Relaxed structures: Co5CuAl4

Hydrostatic pressure was applied to Co5CuAl4. The atoms and the lattice relaxed at each pressure.

Co5CuAl4 (P4/mmm), spin-polarized, relaxed in rVV10 (our DFT code):
{"group": "P4/mmm", "cell": {"a": 2.86, "c": 14.239}, "sites": [["Al", "2h", 0.5, 0.5, 0.1007], ["Al", "2h", 0.5, 0.5, 0.3031], ["Co", "1a", 0, 0, 0], ["Co", "2g", 0, 0, 0.1998], ["Co", "2g", 0, 0, 0.3991], ["Cu", "1d", 0.5, 0.5, 0.5]]}

Co5CuAl4 (P4/mmm), spin-polarized, relaxed in r2SCAN+rVV10 (our DFT code):
{"group": "P4/mmm", "cell": {"a": 2.844, "c": 13.9}, "sites": [["Al", "2h", 0.5, 0.5, 0.1007], ["Al", "2h", 0.5, 0.5, 0.3029], ["Co", "1a", 0, 0, 0], ["Co", "2g", 0, 0, 0.2009], ["Co", "2g", 0, 0, 0.4023], ["Cu", "1d", 0.5, 0.5, 0.5]]}

Co5CuAl4 (P4/mmm), at 2.5 GPa, spin-polarized, relaxed in r2SCAN (our DFT code):
{"group": "P4/mmm", "cell": {"a": 2.83, "c": 13.911}, "sites": [["Al", "2h", 0.5, 0.5, 0.1006], ["Al", "2h", 0.5, 0.5, 0.303], ["Co", "1a", 0, 0, 0], ["Co", "2g", 0, 0, 0.2007], ["Co", "2g", 0, 0, 0.4016], ["Cu", "1d", 0.5, 0.5, 0.5]]}

Co5CuAl4 (P4/mmm), at 2.5 GPa, spin-polarized, relaxed in PBEsol (VASP):
{"group": "P4/mmm", "cell": {"a": 2.812, "c": 13.939}, "sites": [["Al", "2h", 0.5, 0.5, 0.1012], ["Al", "2h", 0.5, 0.5, 0.3044], ["Co", "1a", 0, 0, 0], ["Co", "2g", 0, 0, 0.2008], ["Co", "2g", 0, 0, 0.4015], ["Cu", "1d", 0.5, 0.5, 0.5]]}

Co5CuAl4 (P4/mmm), at 2.5 GPa, spin-polarized, relaxed in rVV10 (our DFT code):
{"group": "P4/mmm", "cell": {"a": 2.846, "c": 14.176}, "sites": [["Al", "2h", 0.5, 0.5, 0.1008], ["Al", "2h", 0.5, 0.5, 0.3031], ["Co", "1a", 0, 0, 0], ["Co", "2g", 0, 0, 0.1998], ["Co", "2g", 0, 0, 0.3992], ["Cu", "1d", 0.5, 0.5, 0.5]]}

Co5CuAl4 (P4/mmm), at 2.5 GPa, spin-polarized, relaxed in vdW-DF2 (VASP) (doubtful):
{"group": "P4/mmm", "cell": {"a": 2.875, "c": 14.414}, "sites": [["Al", "2h", 0.5, 0.5, 0.1003], ["Al", "2h", 0.5, 0.5, 0.3016], ["Co", "1a", 0, 0, 0], ["Co", "2g", 0, 0, 0.1983], ["Co", "2g", 0, 0, 0.3958], ["Cu", "1d", 0.5, 0.5, 0.5]]}

Co5CuAl4 (P4/mmm), at 2.5 GPa, spin-polarized, relaxed in r2SCAN+rVV10 (our DFT code):
{"group": "P4/mmm", "cell": {"a": 2.825, "c": 13.876}, "sites": [["Al", "2h", 0.5, 0.5, 0.1007], ["Al", "2h", 0.5, 0.5, 0.3031], ["Co", "1a", 0, 0, 0], ["Co", "2g", 0, 0, 0.2008], ["Co", "2g", 0, 0, 0.402], ["Cu", "1d", 0.5, 0.5, 0.5]]}

Co5CuAl4 (P4/mmm), at 5 GPa, spin-polarized, relaxed in r2SCAN (our DFT code):
{"group": "P4/mmm", "cell": {"a": 2.815, "c": 13.876}, "sites": [["Al", "2h", 0.5, 0.5, 0.1006], ["Al", "2h", 0.5, 0.5, 0.3032], ["Co", "1a", 0, 0, 0], ["Co", "2g", 0, 0, 0.2006], ["Co", "2g", 0, 0, 0.4015], ["Cu", "1d", 0.5, 0.5, 0.5]]}

Co5CuAl4 (P4/mmm), at 5 GPa, spin-polarized, relaxed in PBEsol (VASP):
{"group": "P4/mmm", "cell": {"a": 2.801, "c": 13.885}, "sites": [["Al", "2h", 0.5, 0.5, 0.1012], ["Al", "2h", 0.5, 0.5, 0.3043], ["Co", "1a", 0, 0, 0], ["Co", "2g", 0, 0, 0.2008], ["Co", "2g", 0, 0, 0.4015], ["Cu", "1d", 0.5, 0.5, 0.5]]}

Co5CuAl4 (P4/mmm), at 5 GPa, spin-polarized, relaxed in rVV10 (our DFT code):
{"group": "P4/mmm", "cell": {"a": 2.835, "c": 14.112}, "sites": [["Al", "2h", 0.5, 0.5, 0.1008], ["Al", "2h", 0.5, 0.5, 0.3031], ["Co", "1a", 0, 0, 0], ["Co", "2g", 0, 0, 0.1999], ["Co", "2g", 0, 0, 0.3993], ["Cu", "1d", 0.5, 0.5, 0.5]]}

Co5CuAl4 (P4/mmm), at 5 GPa, spin-polarized, relaxed in vdW-DF2 (VASP) (doubtful):
{"group": "P4/mmm", "cell": {"a": 2.862, "c": 14.338}, "sites": [["Al", "2h", 0.5, 0.5, 0.1003], ["Al", "2h", 0.5, 0.5, 0.3017], ["Co", "1a", 0, 0, 0], ["Co", "2g", 0, 0, 0.1985], ["Co", "2g", 0, 0, 0.3962], ["Cu", "1d", 0.5, 0.5, 0.5]]}

Co5CuAl4 (P4/mmm), at 5 GPa, spin-polarized, relaxed in r2SCAN+rVV10 (our DFT code):
{"group": "P4/mmm", "cell": {"a": 2.81, "c": 13.841}, "sites": [["Al", "2h", 0.5, 0.5, 0.1007], ["Al", "2h", 0.5, 0.5, 0.3033], ["Co", "1a", 0, 0, 0], ["Co", "2g", 0, 0, 0.2008], ["Co", "2g", 0, 0, 0.4018], ["Cu", "1d", 0.5, 0.5, 0.5]]}

Co5CuAl4 (P4/mmm), at 10 GPa, spin-polarized, relaxed in r2SCAN (our DFT code):
{"group": "P4/mmm", "cell": {"a": 2.79, "c": 13.796}, "sites": [["Al", "2h", 0.5, 0.5, 0.1008], ["Al", "2h", 0.5, 0.5, 0.3033], ["Co", "1a", 0, 0, 0], ["Co", "2g", 0, 0, 0.2006], ["Co", "2g", 0, 0, 0.4012], ["Cu", "1d", 0.5, 0.5, 0.5]]}

Co5CuAl4 (P4/mmm), at 10 GPa, spin-polarized, relaxed in PBEsol (VASP):
{"group": "P4/mmm", "cell": {"a": 2.78, "c": 13.785}, "sites": [["Al", "2h", 0.5, 0.5, 0.1012], ["Al", "2h", 0.5, 0.5, 0.3042], ["Co", "1a", 0, 0, 0], ["Co", "2g", 0, 0, 0.2008], ["Co", "2g", 0, 0, 0.4014], ["Cu", "1d", 0.5, 0.5, 0.5]]}

Co5CuAl4 (P4/mmm), at 10 GPa, spin-polarized, relaxed in rVV10 (our DFT code):
{"group": "P4/mmm", "cell": {"a": 2.812, "c": 14.0}, "sites": [["Al", "2h", 0.5, 0.5, 0.1008], ["Al", "2h", 0.5, 0.5, 0.303], ["Co", "1a", 0, 0, 0], ["Co", "2g", 0, 0, 0.1999], ["Co", "2g", 0, 0, 0.3993], ["Cu", "1d", 0.5, 0.5, 0.5]]}

Co5CuAl4 (P4/mmm), at 10 GPa, spin-polarized, relaxed in vdW-DF2 (VASP):
{"group": "P4/mmm", "cell": {"a": 2.837, "c": 14.206}, "sites": [["Al", "2h", 0.5, 0.5, 0.1004], ["Al", "2h", 0.5, 0.5, 0.3018], ["Co", "1a", 0, 0, 0], ["Co", "2g", 0, 0, 0.1987], ["Co", "2g", 0, 0, 0.3966], ["Cu", "1d", 0.5, 0.5, 0.5]]}

Co5CuAl4 (P4/mmm), at 10 GPa, spin-polarized, relaxed in r2SCAN+rVV10 (our DFT code):
{"group": "P4/mmm", "cell": {"a": 2.785, "c": 13.764}, "sites": [["Al", "2h", 0.5, 0.5, 0.1008], ["Al", "2h", 0.5, 0.5, 0.3034], ["Co", "1a", 0, 0, 0], ["Co", "2g", 0, 0, 0.2007], ["Co", "2g", 0, 0, 0.4015], ["Cu", "1d", 0.5, 0.5, 0.5]]}
